Relaxed structures: WMo

Films of WMo with (010) faces were cut to different thicknesses. Each has the bulk's composition, and bare surfaces. Indices refer to the conventional cell of the ordered crystal (Cmmm). On the cubic axes of the simpler crystal in which Mo and W aren't told apart, (010) is of the type {110}. The in-plane lattice was held at the bulk's, and all atoms relaxed.

The (010) surface of WMo (Cmmm), 13.4 Å film, relaxed in PBEsol (Quantum ESPRESSO):
12
Lattice="4.4275 0 0 0 3.142 0 0 0 24.1466" pbc="T T F"
W 2.214 0 6.583
Mo 0 1.571 6.596
Mo 0 0 8.716
W 2.214 1.571 8.732
W 2.214 0 10.955
Mo 0 1.571 10.962
Mo 0 0 13.185
W 2.214 1.571 13.191
W 2.214 0 15.415
Mo 0 1.571 15.431
Mo 0 0 17.55
W 2.214 1.571 17.563
